Relaxed structures: WMoPt2

In WMoPt2, every Pt atom was replaced by Al, Ru or Rh. Each began in the structure of WMoPt2, and the atoms and the lattice relaxed within its symmetry.

WMoPt2 (Cmmm), relaxed in LDA (VASP):
{"group": "Cmmm", "cell": {"a": 5.381, "b": 8.171, "c": 2.689}, "sites": [["Mo", "2b", 0, 0.5, 0], ["Pt", "4f", 0.25, 0.25, 0.5], ["W", "2a", 0, 0, 0]]}

WMoPt2 (Cmmm), relaxed in OFR2 (VASP):
{"group": "Cmmm", "cell": {"a": 5.414, "b": 8.23, "c": 2.706}, "sites": [["Mo", "2b", 0, 0.5, 0], ["Pt", "4f", 0.25, 0.25, 0.5], ["W", "2a", 0, 0, 0]]}

WMoPt2 (Cmmm), relaxed in MS2 (VASP):
{"group": "Cmmm", "cell": {"a": 5.4, "b": 8.226, "c": 2.699}, "sites": [["Mo", "2b", 0, 0.5, 0], ["Pt", "4f", 0.25, 0.25, 0.5], ["W", "2a", 0, 0, 0]]}

WMoAl2 (Cmmm), unstable to distortion according to a learned potential, relaxed in PBEsol (our DFT code):
{"group": "Cmmm", "cell": {"a": 5.384, "b": 8.324, "c": 2.689}, "sites": [["Al", "4f", 0.25, 0.25, 0.5], ["Mo", "2b", 0, 0.5, 0], ["W", "2a", 0, 0, 0]]}

WMoAl2 (Cmmm), unstable to distortion according to a learned potential, relaxed in LDA (VASP):
{"group": "Cmmm", "cell": {"a": 5.352, "b": 8.285, "c": 2.67}, "sites": [["Al", "4f", 0.25, 0.25, 0.5], ["Mo", "2b", 0, 0.5, 0], ["W", "2a", 0, 0, 0]]}

WMoAl2 (Cmmm), unstable to distortion according to a learned potential, relaxed in OFR2 (VASP):
{"group": "Cmmm", "cell": {"a": 5.389, "b": 8.316, "c": 2.692}, "sites": [["Al", "4f", 0.25, 0.25, 0.5], ["Mo", "2b", 0, 0.5, 0], ["W", "2a", 0, 0, 0]]}

WMoAl2 (Cmmm), unstable to distortion according to a learned potential, relaxed in MS2 (VASP):
{"group": "Cmmm", "cell": {"a": 5.397, "b": 8.342, "c": 2.694}, "sites": [["Al", "4f", 0.25, 0.25, 0.5], ["Mo", "2b", 0, 0.5, 0], ["W", "2a", 0, 0, 0]]}

WMoRu2 (Cmmm), relaxed in r2SCAN (our DFT code):
{"group": "Cmmm", "cell": {"a": 5.549, "b": 7.606, "c": 2.778}, "sites": [["Mo", "2b", 0, 0.5, 0], ["Ru", "4f", 0.25, 0.25, 0.5], ["W", "2a", 0, 0, 0]]}

WMoRu2 (Cmmm), relaxed in PBEsol (our DFT code):
{"group": "Cmmm", "cell": {"a": 5.516, "b": 7.589, "c": 2.761}, "sites": [["Mo", "2b", 0, 0.5, 0], ["Ru", "4f", 0.25, 0.25, 0.5], ["W", "2a", 0, 0, 0]]}

WMoRu2 (Cmmm), relaxed in LDA (VASP):
{"group": "Cmmm", "cell": {"a": 5.486, "b": 7.547, "c": 2.745}, "sites": [["Mo", "2b", 0, 0.5, 0], ["Ru", "4f", 0.25, 0.25, 0.5], ["W", "2a", 0, 0, 0]]}

WMoRu2 (Cmmm), relaxed in OFR2 (VASP):
{"group": "Cmmm", "cell": {"a": 5.529, "b": 7.598, "c": 2.768}, "sites": [["Mo", "2b", 0, 0.5, 0], ["Ru", "4f", 0.25, 0.25, 0.5], ["W", "2a", 0, 0, 0]]}

WMoRu2 (Cmmm), relaxed in MS2 (VASP):
{"group": "Cmmm", "cell": {"a": 5.539, "b": 7.599, "c": 2.773}, "sites": [["Mo", "2b", 0, 0.5, 0], ["Ru", "4f", 0.25, 0.25, 0.5], ["W", "2a", 0, 0, 0]]}

WMoRh2 (Cmmm), relaxed in PBEsol (our DFT code):
{"group": "Cmmm", "cell": {"a": 5.444, "b": 7.756, "c": 2.719}, "sites": [["Mo", "2b", 0, 0.5, 0], ["Rh", "4f", 0.25, 0.25, 0.5], ["W", "2a", 0, 0, 0]]}

WMoRh2 (Cmmm), relaxed in LDA (VASP):
{"group": "Cmmm", "cell": {"a": 5.412, "b": 7.714, "c": 2.702}, "sites": [["Mo", "2b", 0, 0.5, 0], ["Rh", "4f", 0.25, 0.25, 0.5], ["W", "2a", 0, 0, 0]]}

WMoRh2 (Cmmm), relaxed in OFR2 (VASP):
{"group": "Cmmm", "cell": {"a": 5.451, "b": 7.774, "c": 2.723}, "sites": [["Mo", "2b", 0, 0.5, 0], ["Rh", "4f", 0.25, 0.25, 0.5], ["W", "2a", 0, 0, 0]]}

WMoRh2 (Cmmm), relaxed in MS2 (VASP):
{"group": "Cmmm", "cell": {"a": 5.458, "b": 7.792, "c": 2.726}, "sites": [["Mo", "2b", 0, 0.5, 0], ["Rh", "4f", 0.25, 0.25, 0.5], ["W", "2a", 0, 0, 0]]}

WMoRu2 (Cmmm), held on the lattice of WMoPt2, relaxed in r2SCAN (our DFT code):
{"group": "Cmmm", "cell": {"a": 5.426, "b": 8.272, "c": 2.712}, "sites": [["Mo", "2b", 0, 0.5, 0], ["Ru", "4f", 0.25, 0.25, 0.5], ["W", "2a", 0, 0, 0]]}

WMoRu2 (Cmmm), held on the lattice of WMoPt2, relaxed in PBEsol (our DFT code):
{"group": "Cmmm", "cell": {"a": 5.407, "b": 8.205, "c": 2.703}, "sites": [["Mo", "2b", 0, 0.5, 0], ["Ru", "4f", 0.25, 0.25, 0.5], ["W", "2a", 0, 0, 0]]}

WMoRu2 (Cmmm), held on the lattice of WMoPt2, relaxed in LDA (VASP):
{"group": "Cmmm", "cell": {"a": 5.381, "b": 8.171, "c": 2.689}, "sites": [["Mo", "2b", 0, 0.5, 0], ["Ru", "4f", 0.25, 0.25, 0.5], ["W", "2a", 0, 0, 0]]}

WMoRu2 (Cmmm), held on the lattice of WMoPt2, relaxed in OFR2 (VASP):
{"group": "Cmmm", "cell": {"a": 5.413, "b": 8.231, "c": 2.706}, "sites": [["Mo", "2b", 0, 0.5, 0], ["Ru", "4f", 0.25, 0.25, 0.5], ["W", "2a", 0, 0, 0]]}

WMoRu2 (Cmmm), held on the lattice of WMoPt2, relaxed in MS2 (VASP):
{"group": "Cmmm", "cell": {"a": 5.399, "b": 8.228, "c": 2.699}, "sites": [["Mo", "2b", 0, 0.5, 0], ["Ru", "4f", 0.25, 0.25, 0.5], ["W", "2a", 0, 0, 0]]}
